Relaxed structures: Ni3Si4

Biaxial strain was applied to Ni3Si4 in the (010) plane. Positive strain is tensile. The atoms and the rest of the lattice relaxed, so that the only stress is the imposed one.

Ni3Si4 (C2/m), relaxed in r2SCAN (VASP):
{"group": "C2/m", "cell": {"a": 10.775, "b": 3.612, "c": 4.633, "beta": 104.29}, "sites": [["Ni", "2a", 0, 0, 0], ["Ni", "4i", 0.2147, 0, 0.3278], ["Si", "4i", 0.0676, 0.5, 0.3304], ["Si", "4i", 0.1782, 0, 0.8199]]}

Ni3Si4 (C2/m), relaxed in PBEsol (VASP):
{"group": "C2/m", "cell": {"a": 10.758, "b": 3.602, "c": 4.633, "beta": 104.49}, "sites": [["Ni", "2a", 0, 0, 0], ["Ni", "4i", 0.2153, 0, 0.3273], ["Si", "4i", 0.0673, 0.5, 0.3287], ["Si", "4i", 0.1767, 0, 0.8172]]}

Ni3Si4 (C2/m), -1.2% biaxial strain in the (010) plane, relaxed in r2SCAN (VASP):
{"group": "C2/m", "cell": {"a": 10.646, "b": 3.649, "c": 4.577, "beta": 104.29}, "sites": [["Ni", "2a", 0, 0, 0], ["Ni", "4i", 0.2153, 0, 0.3287], ["Si", "4i", 0.0673, 0.5, 0.3276], ["Si", "4i", 0.1783, 0, 0.8176]]}

Ni3Si4 (C2/m), -1.2% biaxial strain in the (010) plane, relaxed in PBEsol (VASP):
{"group": "C2/m", "cell": {"a": 10.629, "b": 3.642, "c": 4.577, "beta": 104.5}, "sites": [["Ni", "2a", 0, 0, 0], ["Ni", "4i", 0.2159, 0, 0.3282], ["Si", "4i", 0.067, 0.5, 0.3258], ["Si", "4i", 0.1768, 0, 0.8148]]}

Ni3Si4 (C2/m), +1.2% biaxial strain in the (010) plane, relaxed in r2SCAN (VASP):
{"group": "C2/m", "cell": {"a": 10.904, "b": 3.574, "c": 4.688, "beta": 104.29}, "sites": [["Ni", "2a", 0, 0, 0], ["Ni", "4i", 0.2142, 0, 0.3267], ["Si", "4i", 0.0678, 0.5, 0.333], ["Si", "4i", 0.1782, 0, 0.8223]]}

Ni3Si4 (C2/m), +1.2% biaxial strain in the (010) plane, relaxed in PBEsol (VASP):
{"group": "C2/m", "cell": {"a": 10.887, "b": 3.561, "c": 4.688, "beta": 104.5}, "sites": [["Ni", "2a", 0, 0, 0], ["Ni", "4i", 0.2146, 0, 0.3262], ["Si", "4i", 0.0674, 0.5, 0.3313], ["Si", "4i", 0.1765, 0, 0.8195]]}

Ni3Si4 (C2/m), +2.4% biaxial strain in the (010) plane, relaxed in r2SCAN (VASP):
{"group": "C2/m", "cell": {"a": 11.034, "b": 3.533, "c": 4.744, "beta": 104.29}, "sites": [["Ni", "2a", 0, 0, 0], ["Ni", "4i", 0.2135, 0, 0.3256], ["Si", "4i", 0.0677, 0.5, 0.3354], ["Si", "4i", 0.178, 0, 0.8249]]}

Ni3Si4 (C2/m), +2.4% biaxial strain in the (010) plane, relaxed in PBEsol (VASP):
{"group": "C2/m", "cell": {"a": 11.016, "b": 3.516, "c": 4.744, "beta": 104.5}, "sites": [["Ni", "2a", 0, 0, 0], ["Ni", "4i", 0.2139, 0, 0.325], ["Si", "4i", 0.0672, 0.5, 0.3338], ["Si", "4i", 0.1762, 0, 0.822]]}

Ni3Si4 (C2/m), +2.4% biaxial strain in the (010) plane, other dimensions held, relaxed in r2SCAN (VASP):
{"group": "C2/m", "cell": {"a": 11.034, "b": 3.612, "c": 4.744, "beta": 104.29}, "sites": [["Ni", "2a", 0, 0, 0], ["Ni", "4i", 0.2144, 0, 0.3269], ["Si", "4i", 0.0681, 0.5, 0.3334], ["Si", "4i", 0.1791, 0, 0.8248]]}

Ni3Si4 (C2/m), +2.4% biaxial strain in the (010) plane, other dimensions held, relaxed in PBEsol (VASP):
{"group": "C2/m", "cell": {"a": 11.016, "b": 3.602, "c": 4.744, "beta": 104.5}, "sites": [["Ni", "2a", 0, 0, 0], ["Ni", "4i", 0.2149, 0, 0.3264], ["Si", "4i", 0.0678, 0.5, 0.3314], ["Si", "4i", 0.1773, 0, 0.8217]]}
